Relaxed structures from a DFT study of Sb on Mg's site in MgF2 (P42/mnm)

They can include metastable forms and reference structures, such as a clean host or a free molecule. Learned potentials proposed many of the starting structures, and made any amorphous part.

A periodic cell (F128Mg63Sb, charge +2, atomic moments summing to 0.9 μB), relaxed in r2SCAN:
192
Lattice="-9.2388 -9.2388 0 9.2388 -9.2388 0 0 -9.2388 12.1788" pbc="T T T"
F -1.347 -15.35 0.001
Mg 0.01 -13.85 0.001
F -3.225 -12.463 0.001
F 1.415 -12.477 0
F 6.024 -12.451 0
F 3.238 -10.654 0
F 7.812 -10.664 0.001
F -6.107 -10.586 0.001
F -1.402 -10.644 0
Mg -4.608 -9.228 0
Mg 0 -9.238 0
Mg 4.608 -9.248 0
F 6.107 -7.89 0.001
F -7.812 -7.813 0.001
F -3.238 -7.822 0
F 1.403 -7.832 0.001
F -6.024 -6.026 0
F -1.414 -5.999 0.001
F 3.225 -6.013 0
Mg -4.619 -4.619 0.001
Mg -0.01 -4.626 0
Mg 4.62 -4.619 0
F 1.347 -3.127 0
Mg -2.383 -16.095 1.546
F 0.917 -14.8 1.517
F -3.727 -14.75 1.513
F -5.512 -12.965 1.513
F -0.922 -12.983 1.515
F 3.719 -12.959 1.529
Mg -6.855 -11.619 1.546
Mg 2.311 -11.55 1.52
Mg -2.308 -11.548 1.516
F -3.741 -10.16 1.514
F 0.916 -10.153 1.506
F 5.56 -10.153 1.516
F -5.56 -8.323 1.517
F -0.916 -8.323 1.506
F 3.742 -8.315 1.514
Mg -2.31 -6.926 1.52
Mg 2.309 -6.927 1.516
F -3.719 -5.518 1.529
F 0.923 -5.492 1.514
F -0.916 -3.676 1.517
F -0.907 -17.571 1.586
Mg 2.401 -16.078 1.602
Mg 6.838 -11.637 1.602
F -8.331 -10.144 1.587
F -3.192 -17.089 3.039
F 1.385 -17.092 3.022
F -1.387 -15.287 3.04
F -3.224 -12.462 3.029
F 1.408 -12.476 3.03
F -7.851 -12.427 3.039
F -6.046 -10.626 3.04
F -1.401 -10.641 3.025
F 3.237 -10.647 3.03
F 7.853 -10.622 3.022
Mg 0 -9.238 3.008
F -3.236 -7.829 3.03
F 1.402 -7.834 3.025
F -1.407 -6 3.03
F 3.225 -6.013 3.029
F 3.231 -15.247 3.114
Mg -4.619 -13.857 3.061
Mg 0.001 -13.856 3.051
Mg 4.619 -13.858 3.076
F 6.007 -12.468 3.114
Mg -4.615 -9.238 3.052
Mg 4.615 -9.238 3.051
Mg 0 -4.62 3.051
Mg 0 -18.477 3.248
Mg -2.31 -11.549 4.545
F 0.917 -10.154 4.517
F -0.916 -8.322 4.519
Mg 2.312 -6.926 4.546
F 0.921 -19.397 4.649
F -0.921 -17.558 4.649
F 3.688 -17.578 4.563
Mg -2.322 -16.156 4.601
Mg 2.306 -16.171 4.615
F -3.708 -14.768 4.559
F 0.9 -14.789 4.563
F 5.531 -14.769 4.579
F -0.913 -12.956 4.56
F -5.53 -12.946 4.559
F 3.708 -12.947 4.579
F 8.34 -12.925 4.564
Mg -6.916 -11.56 4.6
Mg 2.313 -11.552 4.552
Mg 6.932 -11.544 4.615
F -3.715 -10.152 4.561
F 5.551 -10.137 4.563
F 3.717 -8.323 4.56
Mg -2.313 -6.924 4.552
F 0.914 -5.52 4.56
Mg 0.001 -9.238 5.996
F 1.403 -21.704 6.106
F -1.394 -19.871 6.116
F 3.227 -19.879 6.106
F -3.226 -17.075 6.107
F 1.393 -17.083 6.115
F -6.019 -15.258 6.068
F -1.401 -15.251 6.106
F 3.219 -15.258 6.113
Mg -4.619 -13.857 6.086
Mg 0 -13.857 6.09
Mg 4.619 -13.858 6.094
F -3.219 -12.457 6.066
F 1.402 -12.464 6.073
F 6.019 -12.458 6.112
F -1.393 -10.632 6.064
F 3.227 -10.64 6.073
Mg -4.619 -9.238 6.09
Mg 4.62 -9.238 6.09
F -3.227 -7.835 6.073
F 1.395 -7.844 6.064
F -1.402 -6.011 6.073
Mg 0 -4.619 6.09
Mg 0 -18.477 6.184
F 0.921 -10.157 7.531
F -0.92 -8.318 7.531
F -0.913 -22.195 7.619
Mg -2.311 -20.789 7.634
Mg 2.313 -20.791 7.628
F -3.716 -19.392 7.619
F -5.55 -17.578 7.617
F 3.715 -17.563 7.619
Mg -6.932 -16.171 7.565
Mg -2.313 -16.163 7.628
Mg 2.31 -16.166 7.634
Mg 6.917 -16.155 7.58
F -8.339 -14.79 7.616
F -3.708 -14.768 7.601
F 0.913 -14.76 7.619
F 5.531 -14.769 7.621
F -5.531 -12.947 7.601
F -0.9 -12.926 7.616
F 3.708 -12.947 7.621
Mg 2.322 -11.559 7.579
Mg -2.306 -11.544 7.565
F -3.688 -10.137 7.616
F 0.916 -19.394 7.661
F -0.917 -17.561 7.662
Mg 0 -9.238 8.934
Mg 0.001 -23.096 9.129
F 1.408 -21.715 9.15
F 3.236 -19.886 9.149
Mg -4.615 -18.477 9.129
Mg 4.615 -18.477 9.128
F -3.237 -17.068 9.15
F 6.045 -17.089 9.139
F 7.851 -15.287 9.141
F -6.007 -15.247 9.066
F -1.408 -15.24 9.15
Mg -4.619 -13.857 9.104
Mg 0 -13.859 9.128
Mg 4.619 -13.858 9.118
F -3.231 -12.468 9.066
F 1.388 -12.429 9.139
F 3.193 -10.627 9.14
F -3.225 -21.702 9.15
F -1.401 -19.881 9.154
Mg 0 -18.478 9.171
F -7.853 -17.093 9.157
F 1.401 -17.074 9.154
F 3.225 -15.253 9.15
F -1.385 -10.623 9.157
F 8.329 -17.569 10.591
Mg -6.838 -16.079 10.578
Mg 6.855 -16.096 10.634
Mg -2.4 -11.636 10.578
Mg 2.383 -11.62 10.633
F 0.909 -10.146 10.591
F 0.917 -24.04 10.663
F -0.922 -22.223 10.666
F 3.719 -22.197 10.65
Mg -2.308 -20.788 10.663
Mg 2.311 -20.79 10.659
F -3.741 -19.4 10.665
F 0.916 -19.392 10.674
F 5.56 -19.392 10.662
F -5.56 -17.562 10.663
F -0.916 -17.562 10.674
F 3.741 -17.555 10.665
Mg -2.31 -16.165 10.66
Mg 2.308 -16.167 10.663
F -3.718 -14.757 10.65
F 0.922 -14.733 10.665
F 5.512 -14.75 10.666
F 3.727 -12.965 10.666
F -0.917 -12.916 10.663
Sb 0 -9.239 12.173

A periodic cell (F128Mg63Sb, charge -4, atomic moments summing to 0.4 μB), relaxed in r2SCAN:
192
Lattice="-9.2388 -9.2388 0 9.2388 -9.2388 0 0 -9.2388 12.1788" pbc="T T T"
F 3.207 -15.223 0.015
Mg 0.015 -13.87 0
Mg 4.575 -13.877 0.002
F -1.39 -10.634 0.005
F 3.192 -10.617 0.002
F 1.405 -7.871 0.004
F 3.211 -6.024 0.005
Mg 4.578 -4.59 0.005
F 5.838 -12.438 0.065
F -1.332 -6.102 0.063
F 1.675 -3.479 0.307
Mg 2.241 -16.225 1.527
Mg -2.344 -16.09 1.52
F -3.753 -14.752 1.521
F 3.659 -12.958 1.549
F -0.887 -12.894 1.516
Mg -2.318 -11.546 1.518
Mg 2.308 -11.536 1.523
F -3.671 -10.122 1.506
F 0.902 -10.145 1.522
F -0.917 -8.358 1.547
F -5.47 -8.3 1.548
F 3.685 -8.323 1.514
Mg -2.3 -6.929 1.528
Mg 2.292 -6.919 1.514
F -3.71 -5.538 1.528
F 0.909 -14.704 1.554
F -5.397 -12.927 1.592
Mg -6.794 -11.532 1.588
Mg 6.923 -11.548 1.553
F 5.426 -10.172 1.592
F 0.87 -5.607 1.552
F -1.022 -3.87 1.588
F -0.899 -17.134 1.95
F -7.635 -9.97 2.114
Mg 0.017 -18.511 2.855
Mg 4.612 -13.867 3.023
F 1.387 -12.428 3.049
F -1.394 -10.634 3.037
Mg -4.603 -9.246 3.046
F 3.219 -6.023 3.049
Mg 0.02 -4.642 3.028
F -3.317 -16.998 3.063
F 1.372 -16.957 3.135
F 3.23 -15.254 3.05
F -1.559 -15.015 3.11
Mg -4.597 -13.863 3.091
Mg -0.014 -13.832 3.061
F -7.786 -12.516 3.093
F -3.183 -12.461 3.072
F 5.985 -12.464 3.087
F 3.186 -10.613 3.058
Mg 0.004 -9.242 3.059
Mg 4.6 -9.212 3.056
F 1.411 -7.858 3.054
F -3.206 -7.846 3.057
F -1.381 -6.071 3.088
F -5.674 -10.855 3.204
F 7.828 -10.647 3.205
Mg -2.278 -16.165 4.532
F 5.537 -14.787 4.538
F 3.715 -12.956 4.545
F 0.934 -19.401 4.629
F -0.92 -17.556 4.607
F 3.707 -17.571 4.561
Mg 2.298 -16.148 4.574
F -3.732 -14.782 4.611
F 0.907 -14.722 4.588
F -5.556 -13.017 4.623
F 8.323 -12.984 4.566
F -0.877 -12.885 4.603
Mg 6.926 -11.559 4.593
Mg -6.918 -11.536 4.556
Mg -2.3 -11.529 4.567
Mg 2.311 -11.548 4.571
F -3.625 -10.075 4.602
F 0.907 -10.147 4.566
F 5.515 -10.138 4.577
F -0.908 -8.345 4.58
F 3.696 -8.316 4.578
Mg -2.3 -6.948 4.585
Mg 2.308 -6.923 4.566
F 0.909 -5.547 4.581
Mg 0 -18.48 6.045
Mg 4.651 -13.89 6.046
F 3.263 -10.614 6.033
F -1.386 -19.897 6.1
Mg -4.598 -18.452 6.087
Mg 4.609 -18.454 6.082
F 1.407 -17.074 6.099
F -3.228 -17.04 6.066
F 5.995 -17.044 6.096
F -6.02 -15.277 6.1
F 3.221 -15.263 6.077
F -1.412 -15.226 6.067
F 7.827 -15.241 6.092
Mg -4.626 -13.876 6.114
Mg 0.014 -13.833 6.125
Mg 9.235 -13.848 6.08
F -7.834 -12.461 6.083
F -3.248 -12.453 6.061
F 1.434 -12.456 6.061
F 6.052 -12.482 6.087
F -5.997 -10.648 6.099
F -1.409 -10.643 6.069
Mg -0.001 -9.246 6.133
F 1.398 -7.828 6.063
F 3.812 -12.939 7.471
F 0.942 -10.174 7.517
F -0.869 -22.122 7.583
Mg -2.303 -20.776 7.611
Mg 2.292 -20.783 7.595
F 0.902 -19.383 7.606
F -3.588 -19.3 7.553
F -5.512 -17.566 7.6
F -0.918 -17.599 7.576
F 3.67 -17.559 7.592
Mg -6.945 -16.174 7.608
Mg -2.292 -16.175 7.586
Mg 6.943 -16.17 7.649
Mg 2.283 -16.145 7.613
F -3.709 -14.768 7.623
F 0.854 -14.828 7.587
F 5.496 -14.792 7.58
F -8.339 -14.741 7.593
F -5.576 -12.971 7.601
F -0.939 -12.956 7.615
Mg -2.345 -11.544 7.575
Mg 2.397 -11.488 7.598
F -3.741 -10.118 7.582
F -0.933 -8.319 7.556
F 1.716 -12.746 8.822
F -1.309 -15.364 9.04
F 7.659 -14.988 9.048
F -3.37 -12.402 9.032
F 3.621 -10.845 8.955
F -1.43 -10.675 8.983
Mg -0.017 -23.077 9.125
F -3.201 -21.688 9.125
F 1.384 -21.672 9.123
F -1.387 -19.874 9.139
F 3.172 -19.852 9.105
Mg -4.588 -18.485 9.132
Mg -0.014 -18.458 9.119
Mg 4.588 -18.454 9.119
F -3.199 -17.06 9.125
F 1.41 -17.101 9.132
F -7.845 -17.001 9.056
F 5.91 -17.005 9.118
F 3.207 -15.26 9.125
F -6.04 -15.243 9.115
Mg -4.654 -13.868 9.141
Mg 4.568 -13.801 9.084
Mg -0.004 -13.76 9.207
Mg -0.002 -9.29 9.37
F 1.589 -10.085 10.003
F 8.344 -17.072 10.181
F 0.914 -23.943 10.627
F 3.665 -22.182 10.642
Mg 2.304 -20.768 10.649
F 5.394 -19.439 10.589
F -5.479 -17.534 10.618
Mg -6.992 -16.221 10.65
Mg -2.262 -16.06 10.647
Mg 6.877 -16.065 10.637
F -3.812 -14.826 10.649
F 5.465 -14.715 10.641
F -1.602 -13.481 10.591
F 0.355 -12.391 10.605
Mg -2.364 -11.621 10.628
F -0.884 -22.13 10.666
Mg -2.313 -20.777 10.658
F 0.894 -19.38 10.651
F -3.64 -19.341 10.675
F -0.915 -17.565 10.651
F 3.678 -17.563 10.667
Mg 2.29 -16.156 10.661
F 0.847 -14.854 10.672
F 3.692 -12.973 10.658
Mg 2.175 -11.705 10.696
Mg -0.068 -13.689 12.097
F 1.461 -26.205 12.176
F -1.489 -24.364 12.174
F -3.212 -21.693 12.173
F 1.393 -21.67 12.177
F -5.929 -19.956 12.162
Mg -4.656 -18.456 12.159
Mg -0.017 -18.461 12.176
Mg 4.672 -18.501 12.175
F -3.207 -17.063 12.169
F 5.96 -16.997 12.167
Sb -0.657 -10.145 12.169

A periodic cell (F52Mg25Sb, charge +3), relaxed in r2SCAN:
78
Lattice="9.2388 0 -3.0447 0 4.6194 -9.1341 4.6194 9.2388 0" pbc="T T T"
F 8.325 9.969 -10.675
F 10.242 8.312 -10.647
F 10.203 12.979 -10.63
F 8.165 5.372 -10.469
Mg 6.741 6.945 -10.526
Mg 11.507 11.515 -10.53
F 10.607 6.012 -9.18
Mg 4.628 4.587 -9.092
F 1.393 6.063 -9.116
F 7.87 7.729 -9.147
F 3.264 7.824 -9.123
Mg 9.266 9.139 -9.092
Mg 4.633 9.282 -9.118
F 10.592 10.617 -9.087
F 5.989 10.725 -9.119
F 7.857 12.422 -9.136
F 12.519 12.421 -9.099
F 5.966 6.021 -9.046
Mg 9.282 4.572 -8.907
F 0.813 3.944 -7.797
F 5.544 3.699 -7.573
F 3.671 5.501 -7.61
Mg 11.539 6.908 -7.595
F 10.171 8.286 -7.575
F 5.569 8.371 -7.626
F 8.305 10.032 -7.611
F 3.694 10.183 -7.625
F 12.96 10.153 -7.625
Mg 7.04 11.471 -7.61
Mg 11.543 11.528 -7.582
F 8.295 5.469 -7.519
Mg 6.932 6.92 -7.538
Mg 2.476 7.016 -7.507
F 3.205 3.228 -6.106
Mg 4.614 4.633 -6.076
F 10.594 6.001 -6.075
Mg 9.227 9.18 -6.068
Mg 4.657 9.282 -6.121
F 10.576 10.622 -6.101
F 5.975 10.754 -6.126
F 7.845 3.135 -5.995
Mg 9.207 4.58 -5.994
F 6.002 6.022 -6.044
F 7.905 7.748 -6.028
F 3.281 7.864 -6.001
F 12.789 10.001 -4.705
Mg 2.332 2.29 -4.561
Mg 6.729 2.318 -4.62
F 3.668 5.525 -4.58
Mg 11.501 6.911 -4.632
F 5.64 8.379 -4.635
F 10.225 3.705 -4.504
F 5.57 3.805 -4.489
Mg 6.945 6.89 -4.534
F 10.207 8.366 -4.52
F 8.326 10.123 -4.546
F 0.941 3.676 -4.441
F 8.29 5.393 -4.412
Mg 4.675 9.186 -3.213
F 3.294 3.232 -3.091
Sb 9.047 0.377 -3.024
F 1.4 1.384 -2.958
F 6.034 1.414 -3.004
F 8.299 2.371 -3.013
Mg 4.575 4.73 -3.036
Mg 9.447 4.678 -3
F 10.713 6.134 -3.012
F 5.933 6.161 -2.97
F 3.295 7.793 -3.025
F 7.845 7.804 -2.973
F 12.476 8.089 -3.023
Mg 9.209 9.216 -3.015
Mg 2.459 2.399 -1.591
F 5.563 3.809 -1.551
F 3.719 0.908 -1.483
F 3.673 5.564 -1.469
Mg 7.038 6.81 -1.49
F 5.431 8.564 -1.29

A periodic cell (F128Mg63Sb, charge +1), relaxed in r2SCAN:
192
Lattice="-9.2388 -9.2388 0 9.2388 -9.2388 0 0 -9.2388 12.1788" pbc="T T T"
F -1.357 -15.342 0.001
Mg 0.009 -13.865 0
F -3.222 -12.468 0
F 1.407 -12.476 0
F 7.72 -10.739 0.001
F -6.096 -10.589 0.001
F -1.4 -10.644 0
F 3.227 -10.65 0
Mg 4.615 -9.251 0
Mg -4.614 -9.227 0
Mg 0.001 -9.239 0
Sb 9.238 -9.238 0.001
F 6.099 -7.89 -0.001
F -3.226 -7.828 0
F 1.401 -7.834 0
F -7.718 -7.741 -0.001
F -5.995 -5.996 0
F -1.406 -6.003 0
F 3.223 -6.01 0
Mg -4.619 -4.62 0
Mg -0.008 -4.613 0
Mg 4.62 -4.619 0
F -3.243 -3.243 0
F 1.358 -3.137 0
F -3.72 -14.763 1.511
F 0.918 -14.784 1.527
F -5.519 -12.953 1.511
F -0.92 -12.975 1.512
F 3.715 -12.956 1.533
Mg -2.31 -11.554 1.517
Mg 2.309 -11.555 1.52
F -3.727 -10.161 1.512
F 0.913 -10.155 1.508
F 5.528 -10.162 1.529
F -5.528 -8.317 1.529
F -0.913 -8.323 1.508
F 3.729 -8.317 1.512
Mg -2.308 -6.923 1.52
Mg 2.311 -6.923 1.517
F -3.714 -5.523 1.533
F 0.921 -5.503 1.512
F -0.917 -3.696 1.528
Mg -2.358 -16.124 1.56
Mg 2.387 -16.097 1.578
Mg -6.88 -11.591 1.56
Mg 6.852 -11.621 1.579
F -0.945 -17.53 1.732
F -8.296 -10.187 1.728
F 1.405 -17.079 3.045
F -3.222 -12.464 3.034
F 1.4 -12.47 3.034
F -1.4 -10.642 3.028
F 3.224 -10.642 3.034
F 7.833 -10.639 3.046
Mg 0.001 -9.239 3.015
F -3.222 -7.837 3.034
F 1.401 -7.835 3.028
F -1.399 -6.008 3.034
F 3.223 -6.014 3.034
F -3.236 -17.065 3.061
F -1.418 -15.245 3.063
F 3.232 -15.246 3.096
Mg -4.619 -13.858 3.055
Mg -0.004 -13.859 3.052
Mg 4.62 -13.859 3.068
F -7.819 -12.472 3.062
F 6.006 -12.472 3.097
F -6.002 -10.652 3.062
Mg -4.609 -9.242 3.052
Mg 4.61 -9.237 3.052
Mg 0.005 -4.619 3.052
Mg 0 -18.479 3.222
F 0.914 -10.154 4.524
F -0.913 -8.323 4.524
F 3.702 -17.574 4.566
Mg -2.323 -16.157 4.596
Mg 2.308 -16.174 4.6
F -3.713 -14.766 4.566
F 0.903 -14.783 4.566
F 5.53 -14.769 4.575
F -5.525 -12.95 4.566
F -0.907 -12.946 4.566
F 3.709 -12.949 4.575
F 8.337 -12.934 4.566
Mg -6.916 -11.56 4.596
Mg -2.31 -11.552 4.553
Mg 2.312 -11.554 4.555
Mg 6.931 -11.545 4.601
F -3.702 -10.147 4.567
F 5.537 -10.143 4.566
F 3.704 -8.33 4.567
Mg -2.311 -6.925 4.554
Mg 2.312 -6.925 4.553
F 0.909 -5.532 4.566
F 0.918 -19.399 4.652
F -0.919 -17.559 4.651
Mg 0.001 -9.239 6.011
F -1.397 -19.874 6.112
F -3.227 -17.074 6.106
F 1.396 -17.082 6.112
F -6.018 -15.258 6.076
F 3.219 -15.259 6.103
F -1.404 -15.25 6.105
Mg -4.618 -13.858 6.087
Mg 0 -13.858 6.09
Mg 4.619 -13.859 6.092
F -7.833 -12.468 6.106
F -3.218 -12.458 6.076
F 1.405 -12.467 6.074
F 6.019 -12.459 6.103
F -6.011 -10.643 6.106
F -1.395 -10.635 6.067
F 3.228 -10.643 6.073
Mg -4.619 -9.239 6.089
Mg 4.62 -9.239 6.09
F -3.227 -7.835 6.073
F 1.398 -7.843 6.067
F -1.404 -6.01 6.073
Mg 0.001 -4.62 6.089
Mg 0 -18.478 6.168
F 0.921 -10.159 7.528
F -0.917 -8.318 7.527
F -0.908 -22.185 7.612
Mg -2.311 -20.792 7.626
Mg 2.312 -20.792 7.624
F -3.704 -19.387 7.612
F -5.536 -17.574 7.613
F 3.703 -17.57 7.612
Mg -6.93 -16.172 7.578
Mg -2.31 -16.163 7.624
Mg 2.311 -16.165 7.626
Mg 6.917 -16.157 7.583
F -8.336 -14.783 7.612
F -3.708 -14.768 7.604
F 0.908 -14.771 7.613
F 5.526 -14.767 7.613
F 3.713 -12.951 7.613
F -5.529 -12.948 7.604
F -0.902 -12.935 7.613
Mg 2.324 -11.56 7.584
Mg -2.306 -11.543 7.579
F -3.701 -10.143 7.613
F 0.914 -19.394 7.655
F -0.913 -17.563 7.655
Mg 0.001 -9.238 8.957
Mg -0.004 -23.098 9.127
F -3.222 -21.704 9.145
F 1.4 -21.709 9.145
F 3.223 -19.881 9.145
Mg -4.609 -18.48 9.127
Mg 4.61 -18.476 9.127
F -7.832 -17.079 9.133
F -3.223 -17.075 9.144
F 6.003 -17.065 9.117
F 3.223 -15.253 9.145
F -6.005 -15.245 9.082
F -1.399 -15.247 9.145
F 7.82 -15.244 9.116
Mg -4.618 -13.858 9.111
Mg 0.005 -13.858 9.127
Mg 4.62 -13.859 9.124
F -3.231 -12.471 9.083
F 1.418 -12.471 9.117
F 3.236 -10.651 9.118
F -1.403 -10.638 9.134
F -1.4 -19.882 9.151
Mg 0.001 -18.479 9.164
F 1.401 -17.075 9.151
F 8.296 -17.529 10.448
F 0.944 -10.185 10.45
F 3.715 -22.194 10.646
F 5.53 -19.4 10.65
F -5.527 -17.555 10.65
Mg -6.851 -16.097 10.6
Mg 6.88 -16.125 10.619
F -3.714 -14.761 10.646
Mg -2.386 -11.621 10.601
Mg 2.359 -11.592 10.62
F 0.918 -24.022 10.651
F -0.919 -22.214 10.667
Mg -2.31 -20.794 10.662
Mg 2.309 -20.794 10.659
F -3.727 -19.4 10.667
F 0.914 -19.394 10.671
F -0.912 -17.562 10.671
F 3.729 -17.556 10.667
Mg -2.308 -16.163 10.659
Mg 2.311 -16.163 10.662
F 5.519 -14.764 10.668
F 0.921 -14.742 10.667
F 3.72 -12.954 10.667
F -0.917 -12.934 10.652

A periodic cell (F52Mg25Sb, charge -1), relaxed in r2SCAN:
78
Lattice="9.2388 0 -3.0447 0 4.6194 -9.1341 4.6194 9.2388 0" pbc="T T T"
F 8.326 10.104 -10.684
F 10.231 12.991 -10.705
Mg 6.936 6.947 -10.633
F 10.173 8.357 -10.603
Mg 11.543 11.514 -10.622
F 8.296 5.72 -10.219
Mg 4.637 9.267 -9.161
F 6.087 10.55 -9.153
F 8.168 12.236 -9.172
Mg 4.658 4.607 -9.145
F 5.96 6.069 -9.095
F 1.522 6.284 -9.149
F 3.281 7.896 -9.149
F 7.757 7.952 -9.08
Mg 9.2 9.27 -9.116
F 10.611 10.635 -9.116
F 12.315 12.524 -9.067
Sb 5.127 13.566 -9.117
Mg 9.149 4.662 -8.939
F 12.945 10.216 -7.756
Mg 6.951 11.591 -7.65
F 5.525 3.761 -7.58
F 3.702 5.54 -7.628
Mg 11.525 6.918 -7.617
Mg 2.374 7.011 -7.579
Mg 6.91 6.963 -7.596
F 5.505 8.318 -7.629
F 10.117 8.312 -7.621
F 3.693 10.095 -7.589
F 8.324 10.146 -7.575
Mg 11.499 11.569 -7.588
F 8.32 5.607 -7.471
F 5.339 12.648 -7.049
F 3.226 3.242 -6.092
F 7.751 3.338 -6.114
Mg 4.611 4.647 -6.091
F 1.453 5.984 -6.085
F 6.002 6.047 -6.073
F 10.623 6.01 -6.093
F 3.241 7.849 -6.054
F 7.834 7.855 -6.059
F 12.374 7.86 -6.146
Mg 4.658 9.242 -6.134
Mg 9.233 9.237 -6.082
F 6.138 10.52 -6.077
F 10.551 10.685 -6.119
Mg 9.215 4.627 -6.02
F 12.87 10.329 -5.025
Mg 2.311 2.306 -4.599
Mg 6.918 2.326 -4.582
F 5.521 3.714 -4.592
F 10.187 3.742 -4.57
F 3.722 5.549 -4.561
Mg 11.544 6.891 -4.592
F 5.52 8.317 -4.643
F 10.182 8.331 -4.566
F 8.342 5.542 -4.53
Mg 6.934 6.936 -4.548
F 8.36 10.156 -4.549
F 0.89 3.703 -4.447
Mg 4.549 9.293 -3.22
F 1.456 1.387 -3.062
F 3.263 3.226 -3.104
F 7.845 3.212 -3.051
Mg 4.663 4.617 -3.075
F 6.111 5.927 -3.071
F 7.897 7.835 -3.052
Mg 9.276 9.251 -3.051
F 6.026 1.428 -3.044
Mg 9.246 4.582 -3.026
F 10.597 6.001 -3.039
F 12.581 7.429 -3.048
F 5.45 8.114 -2.034
Mg 2.391 2.383 -1.58
F 3.703 5.476 -1.598
F 3.722 0.903 -1.524
F 5.521 3.697 -1.545
Mg 6.982 6.934 -1.517

A periodic cell (F52Mg25Sb, charge -1), relaxed in r2SCAN:
78
Lattice="9.2388 0 -3.0447 0 4.6194 -9.1341 4.6194 9.2388 0" pbc="T T T"
F 8.288 10.109 -10.658
Mg 6.763 6.891 -10.631
F 10.146 8.416 -10.576
Mg 11.443 11.526 -10.64
F 10.044 12.94 -10.597
F 8.112 5.515 -10.328
F 2.343 5.198 -9.805
Mg 4.422 4.709 -9.188
F 3.165 7.809 -9.12
F 7.743 7.866 -9.128
Mg 9.161 9.244 -9.112
Mg 4.559 9.261 -9.127
F 5.97 10.646 -9.118
F 10.563 10.643 -9.098
F 7.889 12.304 -9.108
F 12.436 12.417 -9.116
Mg 9.176 4.606 -8.986
Sb 0.346 5.193 -8.99
F 10.577 6.037 -8.997
F 5.902 6.055 -9.031
F 5.455 3.75 -7.656
Mg 6.89 6.942 -7.588
Mg 11.527 6.955 -7.574
F 5.483 8.349 -7.613
F 10.098 8.332 -7.613
F 3.635 10.126 -7.603
F 8.271 10.113 -7.582
F 12.922 10.176 -7.647
Mg 6.916 11.529 -7.606
Mg 11.487 11.582 -7.622
F 3.628 5.561 -7.544
F 8.313 5.564 -7.517
Mg 2.204 6.96 -7.55
F 1.057 3.814 -7.356
F 7.723 3.36 -6.153
F 3.255 3.191 -6.087
Mg 4.609 4.636 -6.105
F 6.009 6.024 -6.067
F 10.654 5.986 -6.067
F 3.171 7.859 -6.069
F 7.814 7.853 -6.084
F 12.375 7.902 -6.1
Mg 9.226 9.24 -6.097
Mg 4.574 9.254 -6.105
F 5.995 10.642 -6.098
F 10.604 10.663 -6.116
Mg 9.247 4.607 -6.038
F 8.46 1.254 -4.889
F 5.511 8.324 -4.653
Mg 2.327 2.305 -4.603
Mg 6.924 2.377 -4.626
F 10.156 3.615 -4.564
F 5.486 3.697 -4.576
F 8.338 5.502 -4.551
F 3.723 5.583 -4.577
Mg 6.94 6.944 -4.551
F 10.115 8.279 -4.646
F 8.375 10.165 -4.58
F 0.874 3.667 -4.504
Mg 11.545 6.926 -4.543
F 6.231 1.284 -3.173
F 1.515 1.363 -3.109
F 3.189 3.328 -3.137
Mg 4.619 4.666 -3.071
F 6.125 5.885 -3.107
F 10.561 5.932 -3.057
F 7.921 7.831 -3.064
Mg 4.625 9.24 -3.104
Mg 9.361 9.209 -3.102
F 7.784 3.205 -3.001
Mg 9.217 4.549 -3.026
F 12.212 7.756 -2.993
F 5.537 8.063 -1.962
F 4.196 1.28 -1.783
Mg 2.488 2.307 -1.629
F 5.46 3.724 -1.526
F 3.693 5.524 -1.542
Mg 6.938 6.895 -1.55

A periodic cell (F52Mg25Sb, charge -3), relaxed in r2SCAN:
78
Lattice="9.2388 0 -3.0447 0 4.6194 -9.1341 4.6194 9.2388 0" pbc="T T T"
Mg 6.831 6.967 -10.614
F 10.095 8.382 -10.565
F 8.328 10.193 -10.636
Mg 11.51 11.623 -10.598
F 10.009 12.99 -10.591
F 8.263 5.744 -10.428
Mg 9.224 4.624 -9.188
F 7.641 3.368 -9.053
Mg 4.44 4.666 -9.113
Sb 0.835 5.229 -9.099
F 5.965 6.055 -9.053
F 3.18 7.995 -9.061
F 7.729 7.951 -9.091
Mg 4.589 9.342 -9.08
Mg 9.17 9.306 -9.078
F 6.046 10.637 -9.095
F 10.609 10.661 -9.082
F 10.639 6.042 -8.961
F 8.161 12.073 -8.791
F 5.528 3.835 -7.566
F 8.331 5.612 -7.588
Mg 2.278 6.965 -7.554
Mg 6.897 6.956 -7.579
F 5.475 8.351 -7.57
F 10.104 8.369 -7.573
F 12.956 10.254 -7.639
Mg 11.503 11.614 -7.559
F 3.79 5.662 -7.512
Mg 11.516 6.981 -7.549
F 8.216 9.992 -7.507
F 3.674 10.18 -7.526
Mg 6.891 11.449 -7.487
F 5.32 12.323 -6.964
F 10.386 10.824 -6.156
F 7.731 3.388 -6.065
Mg 4.609 4.656 -6.052
Mg 9.206 4.707 -6.077
F 12.336 7.901 -6.105
F 3.212 3.255 -6.029
F 6.029 6.038 -6.033
F 10.62 6.081 -6.023
F 7.814 7.838 -6.027
F 3.163 7.903 -6.042
Mg 4.605 9.27 -6.019
Mg 9.203 9.261 -6.019
F 6.224 10.358 -5.915
F 12.524 10.209 -5.044
Mg 2.275 2.367 -4.551
Mg 6.85 2.394 -4.572
F 10.143 3.826 -4.585
F 8.346 5.59 -4.554
F 0.853 3.744 -4.468
F 5.435 3.725 -4.522
F 3.738 5.626 -4.529
Mg 6.893 6.949 -4.495
Mg 11.561 7.035 -4.499
F 5.439 8.277 -4.549
F 10.105 8.379 -4.536
F 8.377 10.249 -4.491
F 1.465 1.406 -3.091
F 6.089 1.42 -3.061
F 3.141 3.391 -3.069
F 6.212 5.795 -3.09
F 7.91 7.85 -3.096
F 7.785 3.284 -3.027
Mg 9.212 4.637 -3.02
Mg 4.617 4.712 -2.997
F 10.588 6.016 -2.988
F 12.273 7.849 -2.957
Mg 9.243 9.338 -2.988
Mg 4.614 9.254 -2.899
F 5.354 7.766 -1.991
F 4.068 1.438 -1.624
Mg 2.32 2.423 -1.512
F 5.477 3.774 -1.47
F 3.671 5.575 -1.491
Mg 7.009 7.067 -1.421
F 7.26 9.031 -0.984
